Relaxed structures: Zr3Te2

In Zr3Te2, a fraction x of the Zr atoms was replaced by Ti. Every composition used one cell of 10 atoms with 6 of these sites, and the atoms and the lattice relaxed.

Zr3Te2 (I4/mmm), relaxed in r2SCAN+D3(BJ)-ATM (our DFT code):
{"group": "I4/mmm", "cell": {"a": 3.75, "c": 18.285}, "sites": [["Te", "4e", 0, 0, 0.1656], ["Zr", "2a", 0, 0, 0], ["Zr", "4e", 0, 0, 0.4026]]}

Zr2TiTe2 (Cmcm), relaxed in rVV10 (our DFT code):
{"group": "Cmcm", "cell": {"a": 5.226, "b": 18.475, "c": 5.227}, "sites": [["Te", "4c", 0, 0.0849, 0.75], ["Te", "4c", 0, 0.4148, 0.75], ["Ti", "4c", 0, 0.1572, 0.25], ["Zr", "4c", 0, 0.2499, 0.75], ["Zr", "4c", 0, 0.3447, 0.25]]}

Zr2TiTe2 (Cmcm), relaxed in BEEF-vdW (VASP):
{"group": "Cmcm", "cell": {"a": 5.209, "b": 18.749, "c": 5.21}, "sites": [["Te", "4c", 0, 0.0885, 0.75], ["Te", "4c", 0, 0.4117, 0.75], ["Ti", "4c", 0, 0.3412, 0.25], ["Zr", "4c", 0, 0.1571, 0.25], ["Zr", "4c", 0, 0.25, 0.75]]}

Zr2TiTe2 (Cmcm), relaxed in r2SCAN+D3(BJ)-ATM (our DFT code):
{"group": "Cmcm", "cell": {"a": 5.182, "b": 18.287, "c": 5.183}, "sites": [["Te", "4c", 0, 0.0859, 0.75], ["Te", "4c", 0, 0.4139, 0.75], ["Ti", "4c", 0, 0.1558, 0.25], ["Zr", "4c", 0, 0.25, 0.75], ["Zr", "4c", 0, 0.3459, 0.25]]}

Zr3Ti3Te4 (Amm2), relaxed in rVV10 (our DFT code):
{"group": "Amm2", "cell": {"a": 5.158, "b": 5.158, "c": 18.474}, "sites": [["Te", "2a", 0, 0, 0.165], ["Te", "2a", 0, 0, 0.8371], ["Te", "2b", 0.5, 0, 0.3368], ["Te", "2b", 0.5, 0, 0.665], ["Ti", "2a", 0, 0, 0.4065], ["Ti", "2b", 0.5, 0, 0.0916], ["Ti", "2b", 0.5, 0, 0.9069], ["Zr", "2a", 0, 0, 0.5936], ["Zr", "2a", 0, 0, 0.9987], ["Zr", "2b", 0.5, 0, 0.4987]]}

Zr3Ti3Te4 (Amm2), relaxed in BEEF-vdW (VASP):
{"group": "Amm2", "cell": {"a": 5.142, "b": 5.142, "c": 18.731}, "sites": [["Te", "2a", 0, 0, 0.1598], ["Te", "2a", 0, 0, 0.8382], ["Te", "2b", 0.5, 0, 0.3382], ["Te", "2b", 0.5, 0, 0.66], ["Ti", "2a", 0, 0, 0.592], ["Ti", "2b", 0.5, 0, 0.0916], ["Ti", "2b", 0.5, 0, 0.9098], ["Zr", "2a", 0, 0, 0.0012], ["Zr", "2a", 0, 0, 0.408], ["Zr", "2b", 0.5, 0, 0.5012]]}

Zr3Ti3Te4 (Amm2), relaxed in r2SCAN+D3(BJ)-ATM (our DFT code):
{"group": "Amm2", "cell": {"a": 5.114, "b": 5.114, "c": 18.27}, "sites": [["Te", "2a", 0, 0, 0.1622], ["Te", "2a", 0, 0, 0.8357], ["Te", "2b", 0.5, 0, 0.3358], ["Te", "2b", 0.5, 0, 0.6624], ["Ti", "2a", 0, 0, 0.595], ["Ti", "2b", 0.5, 0, 0.0947], ["Ti", "2b", 0.5, 0, 0.9068], ["Zr", "2a", 0, 0, 0.0011], ["Zr", "2a", 0, 0, 0.4051], ["Zr", "2b", 0.5, 0, 0.5012]]}

Zr3Ti3Te4 (Amm2), relaxed in HSE06+D3(BJ) (our DFT code):
{"group": "Amm2", "cell": {"a": 5.011, "b": 5.011, "c": 17.143}, "sites": [["Te", "2a", 0, 0, 0.1731], ["Te", "2a", 0, 0, 0.8294], ["Te", "2b", 0.5, 0, 0.3291], ["Te", "2b", 0.5, 0, 0.6731], ["Ti", "2a", 0, 0, 0.399], ["Ti", "2b", 0.5, 0, 0.0992], ["Ti", "2b", 0.5, 0, 0.8992], ["Zr", "2a", 0, 0, 0.6004], ["Zr", "2a", 0, 0, 0.9988], ["Zr", "2b", 0.5, 0, 0.4987]]}

ZrTi5Te4 (Cmmm), relaxed in rVV10 (our DFT code):
{"group": "Cmmm", "cell": {"a": 5.047, "b": 18.223, "c": 5.046}, "sites": [["Te", "4i", 0, 0.159, 0], ["Te", "4j", 0, 0.3361, 0.5], ["Ti", "2a", 0, 0, 0], ["Ti", "4i", 0, 0.4111, 0], ["Ti", "4j", 0, 0.0887, 0.5], ["Zr", "2c", 0, 0.5, 0.5]]}

ZrTi5Te4 (Cmmm), relaxed in BEEF-vdW (VASP):
{"group": "Cmmm", "cell": {"a": 5.03, "b": 18.439, "c": 5.03}, "sites": [["Te", "4i", 0, 0.1563, 0], ["Te", "4j", 0, 0.3389, 0.5], ["Ti", "2a", 0, 0, 0], ["Ti", "4i", 0, 0.4122, 0], ["Ti", "4j", 0, 0.0877, 0.5], ["Zr", "2c", 0, 0.5, 0.5]]}

ZrTi5Te4 (Cmmm), relaxed in r2SCAN+D3(BJ)-ATM (our DFT code):
{"group": "Cmmm", "cell": {"a": 4.998, "b": 18.002, "c": 4.997}, "sites": [["Te", "4i", 0, 0.1586, 0], ["Te", "4j", 0, 0.3366, 0.5], ["Ti", "2a", 0, 0, 0], ["Ti", "4i", 0, 0.4095, 0], ["Ti", "4j", 0, 0.0903, 0.5], ["Zr", "2c", 0, 0.5, 0.5]]}

Ti3Te2 (I4/mmm), relaxed in BEEF-vdW (VASP):
{"group": "I4/mmm", "cell": {"a": 3.528, "c": 18.163}, "sites": [["Te", "4e", 0, 0, 0.1577], ["Ti", "2a", 0, 0, 0], ["Ti", "4e", 0, 0, 0.4157]]}

Ti3Te2 (I4/mmm), relaxed in r2SCAN+D3(BJ)-ATM (our DFT code):
{"group": "I4/mmm", "cell": {"a": 3.504, "c": 17.732}, "sites": [["Te", "4e", 0, 0, 0.1599], ["Ti", "2a", 0, 0, 0], ["Ti", "4e", 0, 0, 0.4127]]}
